Relaxed structures: Ti3V2C5

The outermost plane of Ti on both faces of a (010) film of Ti3V2C5 was replaced by Cr, Zr or Ta. The film has 40 atoms in its cell. They relaxed, at the in-plane lattice that an earlier step gave it.

A (010) film of Ti3V2C5, about 8 Å thick, relaxed in PBEsol:
40
Lattice="6.6666 0.0002 0 -0.0005 6.6738 0 0 0 19.3277" pbc="T T F"
C 3.333 0 6.465
C 6.034 1.292 6.458
Ti 4.001 1.994 6.546
C 1.993 2.635 6.467
Ti 0 3.337 6.548
C 4.673 4.039 6.467
Ti 2.665 4.68 6.546
C 0.632 5.382 6.458
V 1.324 0.67 6.671
V 5.342 6.004 6.671
Ti 3.333 0 8.632
C 1.336 0.688 8.602
Ti 5.988 1.339 8.634
C 3.981 2.034 8.585
V 1.994 2.673 8.646
C 0 3.337 8.588
V 4.672 4.001 8.646
C 2.685 4.64 8.585
Ti 0.678 5.335 8.634
C 5.33 5.986 8.602
C 3.333 0 10.74
V 1.339 0.664 10.682
C 6.019 1.304 10.743
Ti 4.011 1.998 10.693
C 1.997 2.649 10.726
Ti 0 3.337 10.696
C 4.669 4.025 10.726
Ti 2.655 4.676 10.693
C 0.647 5.37 10.743
V 5.327 6.01 10.682
V 2.009 2.667 12.657
V 4.657 4.007 12.657
Ti 3.333 0 12.78
Ti 5.999 1.343 12.781
Ti 0.667 5.331 12.781
C 1.34 0.702 12.861
C 3.966 2.045 12.87
C 0 3.337 12.863
C 2.7 4.629 12.87
C 5.326 5.972 12.861

A (010) film of Ti3V2C5, about 8 Å thick, with Cr for the outermost Ti, spin-polarized, relaxed in PBEsol:
40
Lattice="6.6666 0.0002 0 -0.0005 6.6738 0 0 0 19.412" pbc="T T F"
C 3.333 0 6.551
C 5.987 1.385 6.551
C 1.994 2.717 6.583
C 4.672 3.957 6.583
C 0.679 5.289 6.551
V 1.372 0.765 6.721
Cr 4.183 2.043 6.748
Cr 2.483 4.631 6.748
V 5.294 5.909 6.721
Cr 0 3.337 6.782
C 1.35 0.706 8.631
C 4.005 2.035 8.609
C 0 3.337 8.631
C 2.661 4.639 8.609
C 5.316 5.968 8.631
Ti 3.333 0 8.67
Ti 5.999 1.324 8.706
V 2.005 2.682 8.694
V 4.661 3.992 8.694
Ti 0.667 5.35 8.706
V 1.328 0.655 10.718
Ti 4 2.013 10.706
Ti 0 3.337 10.742
Ti 2.666 4.661 10.706
V 5.338 6.019 10.718
C 3.333 0 10.781
C 5.995 1.303 10.803
C 1.983 2.631 10.781
C 4.683 4.043 10.781
C 0.671 5.371 10.803
Cr 3.333 0 12.63
Cr 5.816 1.294 12.664
V 1.961 2.572 12.691
V 4.705 4.102 12.691
Cr 0.85 5.38 12.664
C 1.339 0.62 12.829
C 5.327 6.054 12.829
C 4.013 1.952 12.861
C 0 3.337 12.861
C 2.653 4.722 12.861

A (010) film of Ti3V2C5, about 8 Å thick, with Zr for the outermost Ti, relaxed in PBEsol:
40
Lattice="6.6666 0.0002 0 -0.0005 6.6738 0 0 0 19.412" pbc="T T F"
Zr 4.027 1.971 6.422
C 1.974 2.545 6.389
Zr 0 3.337 6.426
C 4.692 4.129 6.389
Zr 2.639 4.703 6.422
C 3.333 0 6.515
C 6.085 1.204 6.455
C 0.581 5.47 6.455
V 1.323 0.66 6.735
V 5.343 6.014 6.735
C 3.984 2.039 8.626
C 0 3.337 8.628
C 2.682 4.635 8.626
Ti 3.333 0 8.676
C 1.335 0.687 8.668
Ti 5.99 1.342 8.686
V 1.996 2.673 8.694
V 4.67 4.001 8.694
Ti 0.676 5.332 8.686
C 5.331 5.987 8.668
V 1.337 0.664 10.718
Ti 4.01 1.995 10.726
C 1.998 2.65 10.744
Ti 0 3.337 10.735
C 4.668 4.024 10.744
Ti 2.656 4.679 10.726
V 5.329 6.01 10.718
C 3.333 0 10.784
C 6.015 1.298 10.786
C 0.651 5.376 10.786
V 2.01 2.677 12.677
V 4.656 3.997 12.677
C 0 3.337 12.897
Zr 3.333 0 12.986
C 1.359 0.792 13.023
Zr 5.972 1.366 12.99
C 3.915 2.133 12.957
C 2.751 4.541 12.957
Zr 0.694 5.308 12.99
C 5.307 5.882 13.023

A (010) film of Ti3V2C5, about 8 Å thick, with Ta for the outermost Ti, relaxed in PBEsol:
40
Lattice="6.6666 0.0002 0 -0.0005 6.6738 0 0 0 19.412" pbc="T T F"
C 1.986 2.616 6.418
C 4.68 4.058 6.418
C 3.333 0 6.467
C 6.039 1.266 6.465
C 0.627 5.408 6.465
Ta 4.006 1.984 6.584
Ta 0 3.337 6.588
Ta 2.66 4.69 6.584
V 1.323 0.662 6.716
V 5.343 6.012 6.716
C 1.339 0.689 8.634
C 3.983 2.028 8.613
C 0 3.337 8.614
C 2.683 4.646 8.613
C 5.327 5.985 8.634
Ti 3.333 0 8.704
Ti 5.998 1.33 8.705
V 1.996 2.67 8.727
V 4.67 4.004 8.727
Ti 0.668 5.344 8.705
V 1.337 0.667 10.685
Ti 4.002 2.007 10.707
Ti 0 3.337 10.708
Ti 2.664 4.667 10.707
V 5.33 6.007 10.685
C 3.333 0 10.798
C 6.017 1.309 10.799
C 1.994 2.648 10.778
C 4.672 4.026 10.778
C 0.649 5.365 10.799
V 2.01 2.675 12.696
V 4.656 3.999 12.696
Ta 3.333 0 12.824
Ta 5.993 1.354 12.828
Ta 0.673 5.32 12.828
C 3.961 2.071 12.947
C 0 3.337 12.945
C 2.705 4.603 12.947
C 1.347 0.721 12.994
C 5.319 5.953 12.994
